Orthorhombic K2Au2GeSe4 from first principles

K2Au2GeSe4 was built from K2Ag2GeSe4 (Fddd) by replacing Ag by Au.

How was it computed?
The geometry is from PBE (our DFT code, 420 eV cutoff) under symmetry constraints. Single-point runs followed with the hybrid HSEsol (VASP). Values from the machine-learned potential SevenNet-l3i5+D3(BJ) and r2SCAN (our DFT code) follow a separate relaxation.

Computing times, on virtual CPUs of a shared Intel Xeon (Granite Rapids) server
Method | k-points | One run
PBE (our DFT code) | 4×4×4 | 2.6 min on 2 CPUs
r2SCAN (our DFT code) | 4×4×4 | 81 s on 2 CPUs
HSEsol (VASP) | 2×2×2 | not given
SevenNet-l3i5+D3(BJ) | n/a | under 1 s on 1 CPU
One run is the wall time to compute the 18-atom cell from scratch, at fixed geometry with those k-points, plus any analysis of its bands, orbitals and charges, which differs between methods.

The HSEsol k-mesh misses a band edge, which was reached by a step of 0.11 eV along the PBE bands.

Where are the atoms?
{"space_group": "Fddd (No. 70, origin choice 1)", "abc_angstrom": [6.512, 13.985, 23.536], "angles": [90, 90, 90], "sites": [["K", "16g", 0, 0, 0.3182], ["Ge", "8b", 0, 0, 0.5], ["Se", "32h", 0.3011, 0.1051, 0.0601], ["Au", "16g", 0, 0, 0.0665]]}

Ge has 4 Se at 2.42 Å.

What does the calculation predict?
Property | Method and value
Band gap (eV) | PBE gives 1.26, HSEsol gives 2.06, r2SCAN gives 1.70
Formation energy (eV/atom) | PBE gives −0.642, SevenNet-l3i5+D3(BJ) gives −0.602
Volume per atom (Å³) | PBE gives 29.77, SevenNet-l3i5+D3(BJ) gives 27.67, r2SCAN gives 28.55
Mean static permittivity | r2SCAN gives 10.2
Bulk modulus (GPa) | PBE gives 15, SevenNet-l3i5+D3(BJ) gives 22
Harmonic-mean electron mass (m_e) | PBE gives 0.248

In PBE the gap is nearly direct; the valence edge is mainly Se p and Au d; the conduction edge is mainly Se p and Ge s.

What is known of its stability?
At 0 K, PBE finds a vibration that is very soft or unstable, though r2SCAN finds no imaginary vibration at the zone centre.